Relaxed structures from a DFT study of interstitial Al in Ge (Fd-3m)

They can include metastable forms and reference structures, such as a clean host or a free molecule. Learned potentials proposed many of the starting structures, and made any amorphous part.

A periodic cell (AlGe54, net moment 1 μB), relaxed in HSE06:
55
Lattice="8.5147 -8.5147 0 8.5147 0 8.5147 0 -8.5147 8.5147" pbc="T T T"
Ge 7.806 -6.389 2.113
Ge 4.967 -3.547 2.113
Ge 2.105 -0.738 2.061
Ge 6.387 -7.806 3.537
Ge 3.549 -4.965 3.539
Ge 9.225 -10.643 3.553
Ge 7.805 -9.222 4.953
Ge 4.972 -6.383 4.95
Ge 10.596 -6.385 4.956
Ge 7.803 -3.553 4.954
Ge 2.133 -3.547 4.953
Ge 4.974 -0.757 4.957
Ge 9.238 -13.472 6.403
Ge 12.054 -10.658 6.406
Ge 6.393 -10.631 6.404
Ge 3.553 -7.799 6.382
Ge 9.211 -7.819 6.407
Ge 6.388 -4.97 6.387
Ge 7.811 -12.056 7.802
Ge 4.973 -9.209 7.796
Ge 10.636 -9.234 7.805
Ge 2.142 -6.381 7.797
Ge 7.801 -6.386 7.8
Ge 13.48 -6.388 7.819
Ge 4.969 -3.555 7.798
Ge 10.567 -3.457 7.844
Ge 7.889 -0.789 7.844
Ge 9.232 -16.308 9.215
Ge 6.392 -13.476 9.229
Ge 12.049 -13.469 9.229
Ge 3.563 -10.637 9.216
Ge 9.22 -10.648 9.233
Ge 14.889 -10.647 9.224
Ge 6.399 -7.821 9.23
Ge 12.05 -7.816 9.234
Ge 9.22 -4.974 9.224
Ge 10.634 -12.06 10.64
Ge 7.808 -9.235 10.641
Ge 13.483 -9.225 10.631
Ge 4.969 -6.385 10.6
Ge 10.643 -6.38 10.631
Ge 7.82 -3.528 10.598
Ge 12.003 -16.382 12.031
Ge 14.951 -13.431 12.045
Ge 9.199 -13.473 12.063
Ge 6.398 -10.673 12.064
Ge 12.043 -10.628 12.06
Ge 9.238 -7.821 12.057
Al 13.467 -14.911 13.519
Ge 13.472 -12.011 13.482
Ge 10.652 -9.212 13.469
Ge 7.857 -6.391 13.48
Ge 9.227 -10.639 14.881
Ge 14.966 -16.389 14.982
Ge 11.987 -13.419 14.984

A periodic cell (AlGe54, charge +3), relaxed in HSE06:
55
Lattice="8.5147 -8.5147 0 8.5147 0 8.5147 0 -8.5147 8.5147" pbc="T T T"
Ge 7.782 -6.391 2.103
Ge 4.962 -3.553 2.129
Ge 2.124 -0.737 2.104
Ge 9.247 -10.645 3.573
Ge 6.388 -7.781 3.572
Ge 3.552 -4.964 3.551
Ge 7.849 -9.181 4.928
Ge 7.788 -3.544 4.946
Ge 4.973 -0.73 4.948
Ge 4.956 -6.373 4.959
Ge 10.655 -6.376 4.951
Ge 2.143 -3.559 4.959
Ge 9.228 -13.463 6.383
Ge 12.06 -10.645 6.375
Ge 6.495 -10.531 6.443
Ge 3.567 -7.807 6.38
Ge 9.235 -7.792 6.402
Ge 6.386 -4.969 6.373
Ge 7.802 -12.085 7.81
Ge 4.944 -9.223 7.813
Ge 10.695 -9.189 7.776
Ge 2.027 -6.492 7.755
Ge 13.487 -6.39 7.819
Ge 7.839 -6.331 7.777
Ge 4.993 -3.523 7.769
Ge 10.641 -3.546 7.819
Ge 7.794 -0.724 7.789
Ge 12.009 -13.518 9.07
Ge 9.181 -10.544 9.136
Ge 6.474 -7.831 9.139
Ge 6.371 -13.472 9.236
Ge 3.558 -10.66 9.234
Ge 14.893 -10.653 9.238
Ge 12.058 -7.787 9.248
Ge 9.242 -4.972 9.249
Ge 9.183 -16.364 9.26
Ge 10.481 -12.025 10.59
Ge 13.52 -9.187 10.62
Ge 4.999 -6.537 10.61
Ge 7.839 -3.516 10.624
Ge 7.797 -9.218 10.653
Ge 10.65 -6.381 10.661
Al 12.73 -12.81 11.395
Ge 6.38 -10.651 12.047
Ge 12.025 -16.363 12.086
Ge 9.187 -13.515 12.081
Ge 15.052 -13.516 12.112
Ge 12.034 -10.502 12.094
Ge 9.232 -7.811 12.057
Ge 13.54 -12.024 13.65
Ge 10.561 -9.203 13.563
Ge 7.843 -6.479 13.564
Ge 14.853 -16.355 14.928
Ge 12.039 -13.508 14.943
Ge 9.192 -10.696 14.929

A periodic cell (AlGe54, charge -1), relaxed in HSE06:
55
Lattice="8.5147 -8.5147 0 8.5147 0 8.5147 0 -8.5147 8.5147" pbc="T T T"
Ge 7.798 -6.408 2.086
Ge 4.965 -3.549 2.111
Ge 2.102 -0.718 2.09
Ge 9.23 -10.625 3.593
Ge 6.41 -7.8 3.589
Ge 3.552 -4.966 3.566
Ge 7.971 -9.061 5.015
Ge 4.972 -6.383 4.984
Ge 2.134 -3.547 4.986
Ge 7.794 -3.53 4.962
Ge 4.98 -0.718 4.965
Ge 9.58 -7.448 6.095
Ge 9.213 -13.498 6.393
Ge 12.055 -10.618 6.4
Ge 6.529 -10.498 6.407
Ge 3.533 -7.817 6.39
Ge 6.415 -4.978 6.397
Ge 10.633 -9.075 7.662
Ge 7.953 -6.399 7.669
Ge 4.932 -3.587 7.744
Ge 7.816 -12.046 7.8
Ge 4.982 -9.213 7.803
Ge 1.984 -6.535 7.784
Ge 13.488 -6.414 7.796
Ge 10.613 -3.539 7.799
Ge 7.448 -1.069 8.098
Ge 11.96 -13.585 9.043
Ge 9.222 -10.484 9.09
Ge 6.541 -7.809 9.095
Ge 9.057 -16.486 9.177
Ge 6.381 -13.485 9.207
Ge 3.542 -10.646 9.209
Ge 12.05 -7.801 9.23
Ge 9.232 -4.986 9.233
Ge 14.315 -11.237 9.854
Ge 10.503 -11.962 10.515
Ge 5.064 -6.53 10.524
Ge 7.812 -9.218 10.62
Ge 10.648 -6.388 10.649
Ge 13.41 -9.162 10.729
Ge 7.871 -3.631 10.736
Al 12.775 -12.77 11.352
Ge 12.131 -16.388 11.984
Ge 9.155 -13.403 11.976
Ge 6.383 -10.642 12.058
Ge 9.218 -7.813 12.087
Ge 15.037 -13.589 12.196
Ge 11.961 -10.505 12.187
Ge 11.232 -14.306 12.85
Ge 10.488 -9.22 13.614
Ge 7.809 -6.549 13.62
Ge 13.58 -11.966 13.669
Ge 14.911 -16.471 15.047
Ge 12.091 -13.45 14.966
Ge 9.077 -10.633 15.04

A periodic cell (AlGe54, charge -3), relaxed in HSE06:
55
Lattice="8.5147 -8.5147 0 8.5147 0 8.5147 0 -8.5147 8.5147" pbc="T T T"
Ge 7.819 -6.371 2.112
Ge 4.967 -3.545 2.122
Ge 2.103 -0.722 2.096
Ge 9.212 -10.657 3.565
Ge 6.415 -7.793 3.58
Ge 3.546 -4.973 3.557
Ge 7.958 -9.094 5.01
Ge 4.967 -6.393 4.974
Ge 2.119 -3.557 4.978
Ge 7.793 -3.541 4.985
Ge 4.961 -0.727 4.976
Ge 9.581 -7.455 6.065
Ge 9.203 -13.513 6.394
Ge 12.046 -10.651 6.414
Ge 6.5 -10.526 6.402
Ge 3.529 -7.807 6.404
Ge 6.392 -4.987 6.404
Ge 7.955 -6.408 7.642
Ge 10.634 -9.077 7.654
Ge 7.826 -12.033 7.8
Ge 4.988 -9.225 7.789
Ge 2.012 -6.51 7.783
Ge 13.494 -6.386 7.782
Ge 4.903 -3.63 7.784
Ge 10.633 -3.535 7.792
Ge 7.45 -1.059 8.129
Ge 11.97 -13.644 9.13
Ge 9.223 -10.462 9.111
Ge 6.569 -7.844 9.075
Ge 9.073 -16.451 9.185
Ge 6.393 -13.474 9.214
Ge 3.547 -10.641 9.216
Ge 12.064 -7.793 9.222
Ge 9.232 -4.981 9.213
Ge 14.284 -11.251 9.885
Ge 5.098 -6.594 10.444
Ge 10.53 -11.821 10.566
Ge 7.815 -9.227 10.623
Ge 10.639 -6.393 10.636
Ge 7.839 -3.685 10.742
Ge 13.396 -9.16 10.753
Al 12.774 -12.758 11.335
Ge 12.149 -16.385 11.959
Ge 9.19 -13.345 11.97
Ge 6.387 -10.643 12.077
Ge 9.212 -7.811 12.088
Ge 15.008 -13.71 12.159
Ge 11.938 -10.433 12.278
Ge 11.28 -14.274 12.792
Ge 13.566 -11.922 13.583
Ge 10.46 -9.187 13.642
Ge 7.806 -6.57 13.6
Ge 12.11 -13.421 14.925
Ge 14.907 -16.472 15.055
Ge 9.071 -10.629 15.069

A periodic cell (AlGe54, charge -2, net moment 1 μB), relaxed in HSE06:
55
Lattice="8.5147 -8.5147 0 8.5147 0 8.5147 0 -8.5147 8.5147" pbc="T T T"
Ge 7.804 -6.401 2.095
Ge 4.967 -3.547 2.115
Ge 2.107 -0.715 2.096
Ge 9.224 -10.632 3.584
Ge 6.406 -7.803 3.583
Ge 3.547 -4.97 3.564
Ge 7.962 -9.072 5.017
Ge 4.97 -6.389 4.982
Ge 2.127 -3.549 4.985
Ge 7.795 -3.537 4.971
Ge 4.975 -0.72 4.973
Ge 9.583 -7.445 6.072
Ge 9.212 -13.506 6.397
Ge 12.051 -10.628 6.407
Ge 6.513 -10.511 6.405
Ge 3.528 -7.817 6.395
Ge 6.405 -4.982 6.404
Ge 10.629 -9.069 7.652
Ge 7.958 -6.404 7.657
Ge 7.816 -12.041 7.796
Ge 4.986 -9.215 7.798
Ge 2 -6.522 7.787
Ge 13.492 -6.404 7.787
Ge 4.92 -3.601 7.763
Ge 10.622 -3.536 7.79
Ge 7.446 -1.072 8.122
Ge 11.96 -13.598 9.09
Ge 9.217 -10.471 9.09
Ge 6.554 -7.82 9.091
Ge 9.067 -16.474 9.178
Ge 6.387 -13.483 9.209
Ge 3.544 -10.643 9.211
Ge 12.055 -7.798 9.222
Ge 9.233 -4.98 9.224
Ge 14.299 -11.25 9.877
Ge 10.497 -11.918 10.511
Ge 5.104 -6.547 10.51
Ge 7.814 -9.218 10.617
Ge 10.641 -6.392 10.642
Ge 13.394 -9.165 10.737
Ge 7.863 -3.649 10.742
Al 12.775 -12.77 11.352
Ge 12.147 -16.383 11.974
Ge 9.165 -13.385 11.969
Ge 6.388 -10.639 12.067
Ge 9.215 -7.813 12.09
Ge 15.044 -13.631 12.201
Ge 11.922 -10.485 12.201
Ge 11.25 -14.292 12.827
Ge 13.58 -11.952 13.62
Ge 10.473 -9.211 13.618
Ge 7.813 -6.562 13.619
Ge 12.105 -13.434 14.947
Ge 14.915 -16.477 15.057
Ge 9.071 -10.628 15.052

A periodic cell (AlGe54, charge +2, net moment 1 μB), relaxed in DD-RSH-CAM:
55
Lattice="8.5147 -8.5147 0 8.5147 0 8.5147 0 -8.5147 8.5147" pbc="T T T"
Ge 7.798 -6.392 2.087
Ge 4.968 -3.544 2.124
Ge 2.113 -0.706 2.085
Ge 9.246 -10.639 3.548
Ge 6.385 -7.782 3.547
Ge 3.555 -4.953 3.549
Ge 7.813 -9.214 4.917
Ge 4.971 -6.367 4.95
Ge 10.556 -6.446 5.021
Ge 2.144 -3.539 4.953
Ge 7.795 -3.517 4.961
Ge 4.986 -0.698 4.96
Ge 9.242 -13.468 6.371
Ge 12.074 -10.635 6.369
Ge 3.563 -7.784 6.372
Ge 6.389 -4.958 6.371
Ge 6.472 -10.57 6.472
Ge 9.173 -7.872 6.468
Ge 7.828 -12.089 7.81
Ge 4.94 -9.217 7.797
Ge 10.692 -9.228 7.81
Ge 2.124 -6.391 7.776
Ge 13.505 -6.387 7.785
Ge 7.815 -6.339 7.798
Ge 5 -3.513 7.774
Ge 10.632 -3.511 7.792
Ge 7.817 -0.691 7.767
Ge 9.224 -16.31 9.203
Ge 6.376 -13.468 9.225
Ge 12.091 -13.48 9.168
Ge 3.557 -10.645 9.231
Ge 9.187 -10.587 9.184
Ge 14.92 -10.614 9.199
Ge 6.49 -7.895 9.155
Ge 12.071 -7.773 9.224
Ge 9.248 -4.954 9.227
Ge 5.062 -6.453 10.533
Ge 10.623 -12.017 10.591
Ge 13.513 -9.194 10.6
Ge 10.659 -6.365 10.637
Ge 7.828 -3.504 10.597
Ge 7.832 -9.232 10.669
Ge 12.066 -16.347 12.042
Ge 14.956 -13.457 12.041
Ge 9.177 -13.475 12.057
Al 12.126 -13.516 12.06
Ge 6.376 -10.637 12.056
Ge 12.083 -10.573 12.055
Ge 9.241 -7.776 12.056
Ge 13.565 -11.954 13.533
Ge 10.639 -9.191 13.476
Ge 7.821 -6.38 13.475
Ge 14.912 -16.305 14.884
Ge 12.067 -13.461 14.933
Ge 9.23 -10.624 14.881

A periodic cell (AlGe54, charge +1), relaxed in DD-RSH-CAM:
55
Lattice="8.5147 -8.5147 0 8.5147 0 8.5147 0 -8.5147 8.5147" pbc="T T T"
Ge 2.082 -0.758 2.038
Ge 7.801 -6.394 2.122
Ge 4.963 -3.55 2.123
Ge 6.385 -7.807 3.547
Ge 3.549 -4.967 3.547
Ge 9.226 -10.642 3.564
Ge 7.801 -9.224 4.954
Ge 4.969 -6.385 4.95
Ge 10.604 -6.389 4.966
Ge 2.132 -3.55 4.953
Ge 7.792 -3.559 4.961
Ge 4.964 -0.745 4.967
Ge 9.234 -13.471 6.403
Ge 12.05 -10.654 6.406
Ge 6.395 -10.636 6.405
Ge 3.558 -7.795 6.385
Ge 9.214 -7.821 6.406
Ge 6.381 -4.974 6.388
Ge 7.809 -12.06 7.807
Ge 4.972 -9.211 7.793
Ge 10.636 -9.234 7.81
Ge 2.141 -6.383 7.794
Ge 7.797 -6.387 7.798
Ge 13.479 -6.39 7.829
Ge 4.967 -3.559 7.797
Ge 7.897 -0.794 7.848
Ge 10.561 -3.447 7.851
Ge 9.228 -16.297 9.213
Ge 6.396 -13.472 9.238
Ge 12.05 -13.47 9.229
Ge 3.574 -10.638 9.215
Ge 9.222 -10.647 9.236
Ge 14.882 -10.642 9.215
Ge 6.4 -7.819 9.229
Ge 12.05 -7.818 9.239
Ge 9.226 -4.983 9.214
Ge 10.637 -12.059 10.647
Ge 7.81 -9.231 10.647
Ge 13.487 -9.224 10.637
Ge 4.963 -6.392 10.607
Ge 10.646 -6.378 10.635
Ge 7.846 -3.504 10.569
Ge 11.98 -16.4 12.006
Ge 14.976 -13.412 12.009
Ge 9.207 -13.474 12.058
Ge 6.394 -10.658 12.06
Ge 12.054 -10.63 12.059
Ge 9.242 -7.815 12.057
Al 13.468 -14.904 13.514
Ge 13.476 -12.028 13.483
Ge 10.66 -9.21 13.472
Ge 7.845 -6.393 13.48
Ge 9.227 -10.639 14.866
Ge 14.97 -16.39 14.987
Ge 11.985 -13.415 14.992

A periodic cell (AlGe54, net moment 1 μB), relaxed in DD-RSH-CAM:
55
Lattice="8.5147 -8.5147 0 8.5147 0 8.5147 0 -8.5147 8.5147" pbc="T T T"
Ge 7.798 -6.39 2.115
Ge 4.967 -3.557 2.114
Ge 2.101 -0.742 2.053
Ge 6.386 -7.806 3.544
Ge 3.549 -4.966 3.543
Ge 9.227 -10.641 3.558
Ge 4.973 -6.381 4.949
Ge 7.797 -3.561 4.948
Ge 7.804 -9.22 4.953
Ge 10.597 -6.381 4.956
Ge 2.136 -3.548 4.952
Ge 4.98 -0.756 4.956
Ge 9.241 -13.473 6.402
Ge 12.057 -10.656 6.405
Ge 6.392 -10.627 6.403
Ge 3.557 -7.795 6.381
Ge 9.212 -7.816 6.406
Ge 6.386 -4.969 6.388
Ge 7.809 -12.058 7.795
Ge 4.972 -9.207 7.795
Ge 10.638 -9.232 7.798
Ge 2.145 -6.381 7.796
Ge 7.798 -6.388 7.797
Ge 13.477 -6.39 7.818
Ge 4.966 -3.558 7.795
Ge 10.56 -3.453 7.849
Ge 7.894 -0.795 7.848
Ge 9.228 -16.3 9.218
Ge 6.394 -13.476 9.226
Ge 12.051 -13.468 9.235
Ge 3.572 -10.641 9.218
Ge 9.222 -10.647 9.229
Ge 14.881 -10.645 9.224
Ge 6.399 -7.82 9.235
Ge 12.05 -7.816 9.233
Ge 9.221 -4.982 9.225
Ge 10.635 -12.06 10.636
Ge 7.808 -9.235 10.636
Ge 13.483 -9.219 10.632
Ge 4.968 -6.386 10.612
Ge 10.647 -6.381 10.632
Ge 7.825 -3.522 10.592
Ge 11.997 -16.388 12.037
Ge 9.2 -13.471 12.058
Ge 14.956 -13.423 12.052
Ge 6.399 -10.673 12.059
Ge 12.044 -10.624 12.058
Ge 9.239 -7.821 12.057
Al 13.466 -14.913 13.527
Ge 13.465 -12.013 13.484
Ge 10.656 -9.208 13.465
Ge 7.854 -6.396 13.481
Ge 9.226 -10.641 14.867
Ge 14.974 -16.397 14.987
Ge 11.979 -13.411 14.989

A periodic cell (AlGe54, charge +3), relaxed in DD-RSH-CAM:
55
Lattice="8.5147 -8.5147 0 8.5147 0 8.5147 0 -8.5147 8.5147" pbc="T T T"
Ge 7.782 -6.39 2.103
Ge 4.961 -3.554 2.129
Ge 2.125 -0.739 2.103
Ge 9.248 -10.646 3.573
Ge 6.387 -7.779 3.573
Ge 3.553 -4.964 3.551
Ge 7.853 -9.178 4.926
Ge 10.658 -6.375 4.949
Ge 7.788 -3.545 4.944
Ge 4.973 -0.731 4.945
Ge 4.955 -6.372 4.96
Ge 2.144 -3.56 4.959
Ge 9.228 -13.463 6.383
Ge 12.06 -10.646 6.374
Ge 6.499 -10.527 6.444
Ge 3.567 -7.808 6.379
Ge 9.238 -7.79 6.402
Ge 6.385 -4.969 6.373
Ge 7.802 -12.085 7.81
Ge 4.945 -9.222 7.814
Ge 10.699 -9.188 7.775
Ge 2.023 -6.496 7.755
Ge 13.487 -6.388 7.819
Ge 7.842 -6.328 7.775
Ge 4.991 -3.525 7.771
Ge 10.642 -3.546 7.82
Ge 7.792 -0.725 7.789
Ge 12.004 -13.52 9.07
Ge 9.18 -10.54 9.133
Ge 6.477 -7.829 9.135
Ge 6.371 -13.472 9.236
Ge 3.559 -10.661 9.234
Ge 14.891 -10.654 9.24
Ge 9.18 -16.366 9.262
Ge 12.058 -7.786 9.25
Ge 9.242 -4.971 9.252
Ge 10.48 -12.021 10.586
Ge 13.52 -9.187 10.622
Ge 5 -6.536 10.608
Ge 7.836 -3.517 10.626
Ge 7.796 -9.216 10.652
Ge 10.649 -6.381 10.664
Al 12.728 -12.812 11.397
Ge 6.381 -10.651 12.045
Ge 12.025 -16.364 12.084
Ge 9.19 -13.515 12.079
Ge 15.051 -13.519 12.115
Ge 12.033 -10.504 12.096
Ge 9.232 -7.813 12.058
Ge 10.559 -9.205 13.566
Ge 7.844 -6.483 13.567
Ge 13.545 -12.021 13.65
Ge 14.85 -16.356 14.929
Ge 12.04 -13.506 14.941
Ge 9.19 -10.699 14.93

A periodic cell (AlGe54, charge -1), relaxed in DD-RSH-CAM:
55
Lattice="8.5147 -8.5147 0 8.5147 0 8.5147 0 -8.5147 8.5147" pbc="T T T"
Ge 7.793 -6.404 2.085
Ge 4.963 -3.551 2.115
Ge 2.106 -0.723 2.088
Ge 9.235 -10.628 3.594
Ge 6.407 -7.795 3.59
Ge 3.552 -4.965 3.563
Ge 7.978 -9.055 5.01
Ge 4.965 -6.381 4.981
Ge 2.136 -3.554 4.984
Ge 7.791 -3.532 4.959
Ge 4.978 -0.721 4.962
Ge 9.593 -7.436 6.09
Ge 9.213 -13.497 6.393
Ge 12.056 -10.624 6.395
Ge 6.536 -10.491 6.408
Ge 3.534 -7.817 6.39
Ge 6.409 -4.977 6.393
Ge 10.642 -9.074 7.657
Ge 7.955 -6.39 7.664
Ge 4.93 -3.589 7.746
Ge 7.816 -12.048 7.8
Ge 4.981 -9.214 7.803
Ge 1.977 -6.542 7.783
Ge 13.487 -6.408 7.8
Ge 10.619 -3.54 7.802
Ge 7.436 -1.081 8.104
Ge 11.955 -13.59 9.047
Ge 9.219 -10.476 9.083
Ge 6.548 -7.813 9.089
Ge 9.05 -16.492 9.184
Ge 6.379 -13.477 9.209
Ge 3.55 -10.649 9.212
Ge 12.051 -7.797 9.233
Ge 9.236 -4.984 9.235
Ge 14.318 -11.236 9.856
Ge 10.509 -11.953 10.507
Ge 5.072 -6.525 10.517
Ge 7.81 -9.219 10.623
Ge 13.403 -9.162 10.735
Ge 10.65 -6.386 10.652
Ge 7.871 -3.639 10.744
Al 12.775 -12.77 11.352
Ge 12.137 -16.387 11.976
Ge 9.155 -13.396 11.967
Ge 6.38 -10.644 12.056
Ge 9.22 -7.812 12.085
Ge 15.032 -13.597 12.204
Ge 11.953 -10.51 12.194
Ge 11.23 -14.307 12.848
Ge 10.48 -9.217 13.621
Ge 7.812 -6.557 13.626
Ge 13.585 -11.961 13.664
Ge 12.094 -13.447 14.964
Ge 9.074 -10.642 15.045
Ge 14.901 -16.473 15.052

A periodic cell (AlGe54, charge -3), relaxed in DD-RSH-CAM:
55
Lattice="8.5147 -8.5147 0 8.5147 0 8.5147 0 -8.5147 8.5147" pbc="T T T"
Ge 7.822 -6.377 2.107
Ge 4.967 -3.545 2.12
Ge 2.095 -0.72 2.094
Ge 9.209 -10.651 3.57
Ge 6.423 -7.796 3.583
Ge 3.546 -4.973 3.558
Ge 7.973 -9.08 5.021
Ge 4.969 -6.396 4.972
Ge 2.117 -3.555 4.979
Ge 7.795 -3.54 4.989
Ge 4.961 -0.726 4.981
Ge 9.606 -7.428 6.04
Ge 9.201 -13.513 6.394
Ge 12.041 -10.647 6.419
Ge 6.509 -10.516 6.407
Ge 3.529 -7.81 6.402
Ge 6.395 -4.993 6.407
Ge 10.627 -9.059 7.638
Ge 7.972 -6.414 7.627
Ge 7.828 -12.032 7.8
Ge 4.988 -9.222 7.791
Ge 2.003 -6.52 7.778
Ge 13.499 -6.39 7.778
Ge 4.903 -3.629 7.781
Ge 10.63 -3.529 7.79
Ge 7.427 -1.084 8.152
Ge 11.961 -13.646 9.128
Ge 9.229 -10.454 9.102
Ge 6.575 -7.836 9.069
Ge 9.058 -16.464 9.175
Ge 6.395 -13.476 9.212
Ge 3.546 -10.638 9.219
Ge 12.064 -7.795 9.216
Ge 9.23 -4.982 9.21
Ge 14.285 -11.249 9.886
Ge 5.098 -6.59 10.445
Ge 10.532 -11.822 10.563
Ge 7.814 -9.228 10.624
Ge 10.64 -6.392 10.631
Ge 7.841 -3.683 10.744
Ge 13.399 -9.157 10.752
Al 12.775 -12.757 11.336
Ge 12.146 -16.388 11.96
Ge 9.188 -13.348 11.969
Ge 6.386 -10.644 12.081
Ge 9.213 -7.81 12.087
Ge 15.005 -13.71 12.162
Ge 11.939 -10.437 12.277
Ge 11.281 -14.275 12.791
Ge 13.573 -11.92 13.587
Ge 10.453 -9.195 13.647
Ge 7.801 -6.577 13.608
Ge 12.108 -13.423 14.928
Ge 14.914 -16.488 15.07
Ge 9.055 -10.623 15.083

A periodic cell (AlGe54, charge -2, net moment 1 μB), relaxed in DD-RSH-CAM:
55
Lattice="8.5147 -8.5147 0 8.5147 0 8.5147 0 -8.5147 8.5147" pbc="T T T"
Ge 7.801 -6.398 2.094
Ge 4.966 -3.548 2.119
Ge 2.108 -0.719 2.095
Ge 9.227 -10.634 3.586
Ge 6.405 -7.799 3.584
Ge 3.548 -4.969 3.56
Ge 7.969 -9.065 5.014
Ge 4.965 -6.389 4.978
Ge 2.127 -3.555 4.981
Ge 7.792 -3.539 4.97
Ge 4.972 -0.724 4.972
Ge 9.597 -7.431 6.066
Ge 9.209 -13.504 6.394
Ge 12.05 -10.635 6.404
Ge 6.521 -10.502 6.413
Ge 3.529 -7.819 6.392
Ge 6.4 -4.984 6.4
Ge 10.638 -9.064 7.644
Ge 7.963 -6.396 7.649
Ge 7.819 -12.042 7.799
Ge 4.984 -9.213 7.801
Ge 1.991 -6.53 7.779
Ge 13.494 -6.398 7.79
Ge 4.917 -3.605 7.765
Ge 10.628 -3.534 7.794
Ge 7.433 -1.086 8.128
Ge 11.953 -13.607 9.092
Ge 9.22 -10.462 9.084
Ge 6.563 -7.818 9.085
Ge 9.059 -16.482 9.181
Ge 6.387 -13.477 9.213
Ge 3.549 -10.643 9.216
Ge 12.057 -7.794 9.223
Ge 9.236 -4.978 9.225
Ge 14.299 -11.249 9.88
Ge 10.505 -11.91 10.506
Ge 5.108 -6.543 10.504
Ge 7.812 -9.221 10.621
Ge 10.645 -6.389 10.642
Ge 13.392 -9.164 10.741
Ge 7.862 -3.653 10.748
Al 12.775 -12.77 11.352
Ge 12.15 -16.384 11.969
Ge 9.165 -13.381 11.963
Ge 6.385 -10.642 12.067
Ge 9.217 -7.811 12.086
Ge 15.037 -13.639 12.204
Ge 11.918 -10.49 12.206
Ge 11.249 -14.293 12.823
Ge 13.588 -11.942 13.618
Ge 10.465 -9.213 13.624
Ge 7.81 -6.571 13.625
Ge 12.108 -13.431 14.944
Ge 14.906 -16.482 15.065
Ge 9.066 -10.637 15.06
